Relaxed structures: Y2Sc3InN6

Biaxial strain was applied to Y2Sc3InN6 in the (001) plane. Positive strain is tensile. Indices refer to the conventional cell of the ordered crystal (Cm). The atoms and the rest of the lattice relaxed, so that the only stress is the imposed one.

Y2Sc3InN6 (Cm), relaxed in PBE (VASP):
{"group": "Cm", "cell": {"a": 14.452, "b": 3.315, "c": 6.626, "beta": 103.23}, "sites": [["In", "2a", 0.0012, 0, 0.9951], ["N", "2a", 0.1658, 0, 0.5937], ["N", "2a", 0.167, 0, 0.0715], ["N", "2a", 0.329, 0.5, 0.9013], ["N", "2a", 0.3373, 0.5, 0.4313], ["N", "2a", 0.4995, 0, 0.7401], ["N", "2a", 0.4997, 0, 0.2666], ["Sc", "2a", 0.1665, 0.5, 0.8272], ["Sc", "2a", 0.3348, 0, 0.6668], ["Sc", "2a", 0.4991, 0.5, 0.5096], ["Y", "2a", 0.1644, 0.5, 0.3337], ["Y", "2a", 0.3358, 0, 0.163]]}

Y2Sc3InN6 (Cm), -1.2% biaxial strain in the (001) plane, relaxed in PBE (VASP):
{"group": "Cm", "cell": {"a": 14.279, "b": 3.276, "c": 6.666, "beta": 103.06}, "sites": [["In", "2a", 0.001, 0, 0.9942], ["N", "2a", 0.1664, 0, 0.5943], ["N", "2a", 0.1666, 0, 0.071], ["N", "2a", 0.3297, 0.5, 0.9018], ["N", "2a", 0.3371, 0.5, 0.4316], ["N", "2a", 0.4997, 0, 0.2682], ["N", "2a", 0.4998, 0, 0.7397], ["Sc", "2a", 0.166, 0.5, 0.8269], ["Sc", "2a", 0.3344, 0, 0.6665], ["Sc", "2a", 0.499, 0.5, 0.5094], ["Y", "2a", 0.1646, 0.5, 0.334], ["Y", "2a", 0.3358, 0, 0.1626]]}

Y2Sc3InN6 (Cm), -2.4% biaxial strain in the (001) plane, relaxed in PBE (VASP):
{"group": "Cm", "cell": {"a": 14.105, "b": 3.236, "c": 6.709, "beta": 102.91}, "sites": [["In", "2a", 0.0008, 0, 0.9933], ["N", "2a", 0, 0.5, 0.7392], ["N", "2a", 0.1662, 0, 0.0705], ["N", "2a", 0.1668, 0, 0.5947], ["N", "2a", 0.3302, 0.5, 0.9023], ["N", "2a", 0.3369, 0.5, 0.432], ["N", "2a", 0.4996, 0, 0.2698], ["Sc", "2a", 0.1657, 0.5, 0.8265], ["Sc", "2a", 0.3342, 0, 0.6662], ["Sc", "2a", 0.499, 0.5, 0.5093], ["Y", "2a", 0.1647, 0.5, 0.3342], ["Y", "2a", 0.3358, 0, 0.1621]]}

Y2Sc3InN6 (Cm), -3.6% biaxial strain in the (001) plane, relaxed in PBE (VASP):
{"group": "Cm", "cell": {"a": 13.932, "b": 3.196, "c": 6.756, "beta": 102.76}, "sites": [["In", "2a", 0.0006, 0, 0.9923], ["N", "2a", 0.0002, 0.5, 0.7387], ["N", "2a", 0.1658, 0, 0.07], ["N", "2a", 0.1672, 0, 0.5952], ["N", "2a", 0.3307, 0.5, 0.9027], ["N", "2a", 0.3368, 0.5, 0.4325], ["N", "2a", 0.4995, 0, 0.2716], ["Sc", "2a", 0.1654, 0.5, 0.826], ["Sc", "2a", 0.3341, 0, 0.6658], ["Sc", "2a", 0.499, 0.5, 0.5092], ["Y", "2a", 0.1648, 0.5, 0.3343], ["Y", "2a", 0.3358, 0, 0.1617]]}

Y2Sc3InN6 (Cm), -3.6% biaxial strain in the (001) plane, other dimensions held, relaxed in PBE (VASP):
{"group": "Cm", "cell": {"a": 13.932, "b": 3.196, "c": 6.614, "beta": 102.77}, "sites": [["In", "2a", 0.0006, 0, 0.9944], ["N", "2a", 0.1662, 0, 0.0699], ["N", "2a", 0.1668, 0, 0.5946], ["N", "2a", 0.3299, 0.5, 0.9017], ["N", "2a", 0.3371, 0.5, 0.432], ["N", "2a", 0.4997, 0, 0.2691], ["N", "2a", 0.4999, 0, 0.7397], ["Sc", "2a", 0.1655, 0.5, 0.8269], ["Sc", "2a", 0.3343, 0, 0.6663], ["Sc", "2a", 0.4994, 0.5, 0.5094], ["Y", "2a", 0.1651, 0.5, 0.334], ["Y", "2a", 0.3356, 0, 0.162]]}
